Relaxed structures: Ag2Se

Hydrostatic pressure was applied to Ag2Se. The atoms and the lattice relaxed at each pressure.

Ag2Se (Pn-3m), at 0.5 GPa, relaxed in LDA (VASP):
{"group": "Pn-3m", "origin": 2, "cell": {"a": 5.502}, "sites": [["Ag", "4c", 0, 0, 0.5], ["Se", "2a", 0.25, 0.25, 0.25]]}

Ag2Se (Pn-3m), at 1 GPa, relaxed in LDA (VASP):
{"group": "Pn-3m", "origin": 2, "cell": {"a": 5.485}, "sites": [["Ag", "4c", 0, 0, 0.5], ["Se", "2a", 0.25, 0.25, 0.25]]}

Ag2Se (Pn-3m), at 1.5 GPa, relaxed in LDA (VASP):
{"group": "Pn-3m", "origin": 2, "cell": {"a": 5.469}, "sites": [["Ag", "4c", 0, 0, 0.5], ["Se", "2a", 0.25, 0.25, 0.25]]}
